Relaxed structures: CsAgC2

In CsAgC2, one C atom in 16 was replaced by Si or As. All runs used one cell of 32 atoms, in which the atoms and the lattice relaxed.

Si substituting for C in CsAgC2 (P42/mmc), 1 in 16, relaxed in r2SCAN:
32
Lattice="0.0002 10.5658 -0.0012 -10.6792 -0.0002 0.2866 5.1035 5.282 8.475" pbc="T T T"
C -8.168 5.901 0.448
Ag -8.168 7.925 0.41
C -8.168 9.949 0.448
C -8.164 0.621 0.536
C -8.163 4.663 0.535
Ag -8.159 2.642 0.616
Cs -0.246 5.323 2.187
Cs -5.196 5.48 2.199
Cs -5.196 10.365 2.198
Cs -0.246 10.525 2.187
Ag -7.593 2.639 3.487
C -5.564 2.639 3.752
C -4.44 2.639 4.276
Ag 2.44 7.924 4.326
C -0.857 7.924 4.374
C 0.387 7.924 4.354
C -4.942 7.923 4.545
Ag -2.899 7.923 4.463
Si 1.15 13.207 4.479
C -6.186 7.923 4.568
Ag -2.48 13.207 4.677
C -0.493 13.208 4.685
Cs -5.613 5.118 6.507
Cs -5.612 10.727 6.506
Cs -0.51 5.426 6.618
Cs -0.509 10.423 6.617
C 2.412 5.901 8.33
Ag 2.425 7.923 8.308
C 2.412 9.946 8.33
C 2.389 11.186 8.335
Ag 2.366 13.206 8.305
C 2.389 15.226 8.334

Si substituting for C in CsAgC2 (P42/mmc), 1 in 16, relaxed in PBEsol:
32
Lattice="0.0002 10.4909 -0.001 -10.5681 -0.0003 0.161 5.1517 5.2448 8.5356" pbc="T T T"
Ag -8.008 7.869 0.18
C -8.013 5.866 0.265
C -8.011 9.872 0.265
C -8.007 0.623 0.393
C -8.009 4.624 0.391
Ag -8.009 2.624 0.494
Cs -0.178 5.454 2.09
Cs -0.176 10.279 2.089
Cs -5.153 5.377 2.173
Cs -5.151 10.358 2.173
Ag -7.595 2.62 3.346
C -5.643 2.622 3.857
Si 0.837 2.621 4.041
C -4.778 7.868 4.442
Ag -2.763 7.867 4.407
C -0.749 7.867 4.375
C 0.501 7.867 4.369
Ag 2.521 7.868 4.351
C -4.539 13.114 4.437
C -6.028 7.868 4.468
C -0.625 13.114 4.83
Ag -2.6 13.114 4.881
Cs -5.411 5.166 6.485
Cs -5.413 10.571 6.484
Cs -0.312 5.34 6.576
Cs -0.314 10.395 6.575
C 2.507 5.866 8.407
Ag 2.518 7.867 8.381
C 2.505 9.867 8.407
C 2.485 11.114 8.425
Ag 2.47 13.112 8.421
C 2.487 15.11 8.424

As substituting for C in CsAgC2 (P42/mmc), 1 in 16, spin-polarized, relaxed in r2SCAN:
32
Lattice="-0.0036 10.5603 0.0002 -10.5894 0.0037 0.416 4.9583 5.2786 8.473" pbc="T T T"
C -8.126 0.627 0.548
C -8.127 4.666 0.546
C -8.135 5.906 0.48
Ag -8.137 7.927 0.455
C -8.136 9.947 0.482
Ag -8.131 2.646 0.631
Cs -0.155 5.259 2.251
Cs -5.208 5.482 2.309
Cs -5.209 10.366 2.308
Cs -0.156 10.597 2.255
Ag -7.684 2.643 3.476
C -5.645 2.642 3.87
C -4.466 2.643 4.255
Ag 2.35 7.924 4.346
C -0.922 7.926 4.428
C 0.319 7.926 4.396
Ag -2.945 7.925 4.548
Ag -2.481 13.205 4.532
C -6.209 7.925 4.698
C -4.968 7.925 4.664
C -0.494 13.208 4.664
As 1.22 13.214 4.928
Cs -5.763 5.099 6.623
Cs -5.765 10.752 6.622
Cs -0.608 5.463 6.716
Cs -0.612 10.392 6.712
Ag 2.239 13.207 8.446
C 2.28 5.908 8.48
Ag 2.29 7.927 8.467
C 2.277 9.946 8.477
C 2.26 11.186 8.483
C 2.261 15.228 8.487

As substituting for C in CsAgC2 (P42/mmc), 1 in 16, spin-polarized, relaxed in PBEsol:
32
Lattice="-0.0023 10.4851 0.0006 -10.5065 0.0024 0.3964 4.9296 5.2418 8.3163" pbc="T T T"
C -8.064 5.87 0.484
Ag -8.065 7.87 0.455
C -8.065 9.869 0.485
C -8.056 0.63 0.553
Ag -8.063 2.627 0.636
C -8.056 4.624 0.552
Cs -0.163 5.21 2.203
Cs -0.164 10.532 2.206
Cs -5.155 5.419 2.263
Cs -5.155 10.314 2.262
Ag -7.612 2.624 3.407
C -5.61 2.623 3.844
C -4.42 2.624 4.22
C -0.918 7.87 4.33
C 0.33 7.87 4.294
Ag 2.336 7.868 4.251
Ag -2.917 7.868 4.443
C -4.917 7.867 4.55
Ag -2.452 13.111 4.493
C -6.164 7.868 4.589
C -0.485 13.114 4.609
As 1.228 13.119 4.874
Cs -5.677 5.087 6.503
Cs -5.678 10.648 6.503
Cs -0.606 5.435 6.58
Cs -0.608 10.307 6.578
Ag 2.201 13.114 8.19
C 2.267 5.875 8.291
Ag 2.281 7.871 8.289
C 2.264 9.868 8.29
C 2.234 11.115 8.264
C 2.235 15.113 8.266

As substituting for C in CsAgC2 (P42/mmc), 1 in 16, spin-polarized, relaxed in r2SCAN+D3(BJ):
32
Lattice="-0.0018 10.5496 0.0016 -10.559 0.0019 0.4729 4.8884 5.2751 8.1946" pbc="T T T"
C -8.123 5.901 0.525
Ag -8.121 7.919 0.515
C -8.124 9.936 0.526
C -8.124 0.627 0.555
Ag -8.136 2.644 0.606
C -8.125 4.661 0.555
Cs -0.158 5.236 2.198
Cs -0.157 10.604 2.202
Cs -5.189 5.494 2.282
Cs -5.189 10.337 2.282
Ag -7.652 2.639 3.411
C -5.608 2.639 3.773
C -4.425 2.64 4.145
Ag 2.301 7.916 4.225
C -0.965 7.918 4.292
C 0.275 7.918 4.262
Ag -2.441 13.191 4.426
Ag -2.979 7.917 4.456
C -6.233 7.916 4.64
C -4.993 7.916 4.607
C -0.454 13.194 4.571
As 1.259 13.201 4.838
Cs -5.824 5.054 6.453
Cs -0.68 5.46 6.518
Cs -0.683 10.381 6.515
Cs -5.824 10.778 6.453
C 2.212 5.904 8.205
Ag 2.224 7.92 8.182
C 2.208 9.936 8.202
C 2.187 11.176 8.224
Ag 2.162 13.195 8.18
C 2.189 15.214 8.227
